Relaxed structures: Au3In4Sb2

One point defect at a time was put into Au3In4Sb2: Sb vacancy (10-fold site); Au vacancy (next to 7 In and 1 Sb); In interstitial. The perfect cell has 36 atoms. Its lattice was held, and the atoms relaxed.

Au3In4Sb2 (P3m1), relaxed in r2SCAN:
{"group": "P3m1", "cell": {"a": 4.628, "c": 11.984}, "sites": [["Au", "1a", 0, 0, 0.6684], ["Au", "1b", "1/3", "2/3", 0.3418], ["Au", "1c", "2/3", "1/3", 0.9881], ["In", "1a", 0, 0, 0.9057], ["In", "1b", "1/3", "2/3", 0.5903], ["In", "1c", "2/3", "1/3", 0.2437], ["In", "1c", "2/3", "1/3", 0.7509], ["Sb", "1a", 0, 0, 0.4266], ["Sb", "1b", "1/3", "2/3", 0.0844]]}

Au3In4Sb2 (P3m1), relaxed in PBEsol:
{"group": "P3m1", "cell": {"a": 4.612, "c": 11.819}, "sites": [["Au", "1a", 0, 0, 0.6677], ["Au", "1b", "1/3", "2/3", 0.3402], ["Au", "1c", "2/3", "1/3", 0.9912], ["In", "1a", 0, 0, 0.9067], ["In", "1b", "1/3", "2/3", 0.5898], ["In", "1c", "2/3", "1/3", 0.2444], ["In", "1c", "2/3", "1/3", 0.7513], ["Sb", "1a", 0, 0, 0.4247], ["Sb", "1b", "1/3", "2/3", 0.0839]]}

A neutral Sb vacancy (10-fold site) in Au3In4Sb2 (P3m1), 36-atom cell, relaxed in r2SCAN:
{"group": "P3m1", "cell": {"a": 9.256, "c": 11.984}, "sites": [["Au", "1a", 0, 0, 0.6469], ["Au", "1b", "1/3", "2/3", 0.3544], ["Au", "1c", "2/3", "1/3", 0.998], ["Au", "3d", 0.0053, 0.5026, 0.669], ["Au", "3d", 0.172, 0.3439, 0.0099], ["Au", "3d", 0.3393, 0.1696, 0.3219], ["In", "1a", 0, 0, 0.4018], ["In", "1b", "1/3", "2/3", 0.11], ["In", "1c", "2/3", "1/3", 0.2317], ["In", "1c", "2/3", "1/3", 0.7514], ["In", "3d", 0.1493, 0.2987, 0.7694], ["In", "3d", 0.1691, 0.3381, 0.2504], ["In", "3d", 0.3167, 0.1583, 0.0816], ["In", "3d", 0.5036, 0.0071, 0.4134], ["Sb", "1b", "1/3", "2/3", 0.5921], ["Sb", "3d", 0.0022, 0.5011, 0.9131], ["Sb", "3d", 0.3376, 0.1688, 0.5705]]}

A neutral Sb vacancy (10-fold site) in Au3In4Sb2 (P3m1), 36-atom cell, relaxed in PBEsol:
{"group": "P3m1", "cell": {"a": 9.223, "c": 11.819}, "sites": [["Au", "1a", 0, 0, 0.6467], ["Au", "1b", "1/3", "2/3", 0.3526], ["Au", "1c", "2/3", "1/3", 0.9974], ["Au", "3d", 0.0048, 0.5024, 0.6686], ["Au", "3d", 0.1721, 0.3441, 0.0082], ["Au", "3d", 0.3389, 0.1695, 0.3237], ["In", "1a", 0, 0, 0.4019], ["In", "1b", "1/3", "2/3", 0.1083], ["In", "1c", "2/3", "1/3", 0.2334], ["In", "1c", "2/3", "1/3", 0.7511], ["In", "3d", 0.1505, 0.3009, 0.7675], ["In", "3d", 0.1687, 0.3373, 0.2502], ["In", "3d", 0.3168, 0.1584, 0.0811], ["In", "3d", 0.5031, 0.0063, 0.4135], ["Sb", "1b", "1/3", "2/3", 0.5921], ["Sb", "3d", 0.002, 0.501, 0.9143], ["Sb", "3d", 0.3373, 0.1687, 0.573]]}

A neutral Au vacancy (next to 7 In and 1 Sb) in Au3In4Sb2 (P3m1), 36-atom cell, relaxed in r2SCAN:
{"group": "P3m1", "cell": {"a": 9.256, "c": 11.984}, "sites": [["Au", "1b", "1/3", "2/3", 0.0167], ["Au", "1c", "2/3", "1/3", 0.654], ["Au", "3d", 0.0018, 0.5009, 0.3345], ["Au", "3d", 0.169, 0.338, 0.6598], ["Au", "3d", 0.3361, 0.1681, 0.0101], ["In", "1a", 0, 0, 0.1088], ["In", "1b", "1/3", "2/3", 0.2545], ["In", "1b", "1/3", "2/3", 0.7624], ["In", "1c", "2/3", "1/3", 0.4088], ["In", "3d", 0.1527, 0.3055, 0.4036], ["In", "3d", 0.3233, 0.1616, 0.2498], ["In", "3d", 0.3266, 0.1633, 0.7526], ["In", "3d", 0.5016, 0.0031, 0.0967], ["Sb", "1a", 0, 0, 0.5572], ["Sb", "1c", "2/3", "1/3", 0.906], ["Sb", "3d", 0.0032, 0.5016, 0.5719], ["Sb", "3d", 0.1661, 0.3322, 0.9209]]}

A neutral Au vacancy (next to 7 In and 1 Sb) in Au3In4Sb2 (P3m1), 36-atom cell, relaxed in PBEsol:
{"group": "P3m1", "cell": {"a": 9.223, "c": 11.819}, "sites": [["Au", "1b", "1/3", "2/3", 0.0122], ["Au", "1c", "2/3", "1/3", 0.656], ["Au", "3d", 0.0019, 0.501, 0.3345], ["Au", "3d", 0.1681, 0.3363, 0.6606], ["Au", "3d", 0.3348, 0.1674, 0.0078], ["In", "1a", 0, 0, 0.1083], ["In", "1b", "1/3", "2/3", 0.2535], ["In", "1b", "1/3", "2/3", 0.7596], ["In", "1c", "2/3", "1/3", 0.4086], ["In", "3d", 0.1527, 0.3055, 0.4044], ["In", "3d", 0.323, 0.1615, 0.2501], ["In", "3d", 0.3289, 0.1644, 0.7526], ["In", "3d", 0.5011, 0.0023, 0.0954], ["Sb", "1a", 0, 0, 0.5635], ["Sb", "1c", "2/3", "1/3", 0.9103], ["Sb", "3d", 0.0031, 0.5016, 0.5734], ["Sb", "3d", 0.1659, 0.3318, 0.9201]]}

A neutral In interstitial in Au3In4Sb2 (P3m1), 36-atom cell, relaxed in r2SCAN (doubtful: the cell, or its vacuum, may be too small for this result):
{"group": "P3m1", "cell": {"a": 9.256, "c": 11.984}, "sites": [["Au", "1a", 0, 0, 0.7189], ["Au", "1b", "1/3", "2/3", 0.3315], ["Au", "1c", "2/3", "1/3", 0.0122], ["Au", "3d", 0.0007, 0.5003, 0.6454], ["Au", "3d", 0.1714, 0.3427, 0.0127], ["Au", "3d", 0.3287, 0.1643, 0.3216], ["In", "1a", 0, 0, 0.4015], ["In", "1b", "1/3", "2/3", 0.0965], ["In", "1c", "2/3", "1/3", 0.2447], ["In", "1c", "2/3", "1/3", 0.5252], ["In", "1c", "2/3", "1/3", 0.7729], ["In", "3d", 0.0009, 0.5004, 0.3986], ["In", "3d", 0.1677, 0.3354, 0.2466], ["In", "3d", 0.1734, 0.3468, 0.7576], ["In", "3d", 0.3363, 0.1682, 0.0883], ["Sb", "1a", 0, 0, 0.9446], ["Sb", "1b", "1/3", "2/3", 0.5704], ["Sb", "3d", 0.0023, 0.5012, 0.9063], ["Sb", "3d", 0.2896, 0.1448, 0.5811]]}

A neutral In interstitial in Au3In4Sb2 (P3m1), 36-atom cell, relaxed in PBEsol (doubtful: the cell, or its vacuum, may be too small for this result):
{"group": "P3m1", "cell": {"a": 9.223, "c": 11.819}, "sites": [["Au", "1a", 0, 0, 0.7058], ["Au", "1b", "1/3", "2/3", 0.3244], ["Au", "1c", "2/3", "1/3", 0.0067], ["Au", "3d", 0.1692, 0.3384, 0.0084], ["Au", "3d", 0.3303, 0.1652, 0.3278], ["Au", "3d", 0.5, 0, 0.654], ["In", "1a", 0, 0, 0.4058], ["In", "1b", "1/3", "2/3", 0.09], ["In", "1c", "2/3", "1/3", 0.241], ["In", "1c", "2/3", "1/3", 0.5074], ["In", "1c", "2/3", "1/3", 0.7639], ["In", "3d", 0.0095, 0.5048, 0.4023], ["In", "3d", 0.1661, 0.3321, 0.2455], ["In", "3d", 0.1722, 0.3443, 0.7576], ["In", "3d", 0.3355, 0.1677, 0.0903], ["Sb", "1a", 0, 0, 0.9367], ["Sb", "1b", "1/3", "2/3", 0.5727], ["Sb", "3d", 0.0009, 0.5004, 0.9114], ["Sb", "3d", 0.3009, 0.1505, 0.5822]]}
